Ti2Co2Cu2GaAl (P-4m2)

The starting structure is a calculated one from the Open Quantum Materials Database.

Structure relaxed by r2SCAN in the program VASP. Relaxed separately: PBEsol (VASP) and the machine-learned potential SevenNet-l3i5.

Computing times, on virtual CPUs of a shared Intel Xeon server
Method | k-points | One run
r2SCAN (VASP) | 9×9×7 | not given
r2SCAN (GPAW) | 9×9×7 | 1.7 min on 8 CPUs
PBEsol (VASP) | 9×9×7 | not given
v2-sregTM (VASP) | 9×9×7 | not given
r2SCAN+rVV10 (VASP) | 9×9×7 | not given
SevenNet-l3i5 | n/a | under 1 s on 1 CPU
One run is the wall time to compute the 8-atom cell from scratch, at fixed geometry with those k-points, plus any analysis of its bands, orbitals and charges, which differs between methods.

The properties listed below are for a state with no moment on Co. The density of states is a broadened average over interpolated bands, and can be 20% or more from the value at the Fermi level itself.

{"space_group": "P-4m2 (No. 115)", "abc_angstrom": [4.152, 4.152, 5.885], "angles": [90, 90, 90], "sites": [["Al", "1d", 0, 0, 0.5], ["Ti", "1a", 0, 0, 0], ["Ti", "1c", 0.5, 0.5, 0.5], ["Co", "2g", 0, 0.5, 0.2534], ["Cu", "2g", 0.5, 0, 0.2512], ["Ga", "1b", 0.5, 0.5, 0]]}

Formation energy (eV/atom): r2SCAN gives −0.351, PBEsol gives −0.403, SevenNet-l3i5 gives −0.434
Volume per atom (Å³): r2SCAN gives 12.68, PBEsol gives 12.52, SevenNet-l3i5 gives 12.87
Bulk modulus (GPa): SevenNet-l3i5 gives 148
Density of states at E_F (states/eV per atom): r2SCAN gives 0.87, PBEsol gives 0.90

It has no band gap in r2SCAN, and the states at the Fermi level are mainly Co d and Ti d.

At 0 K, SevenNet-l3i5 finds a vibration that is very soft or unstable.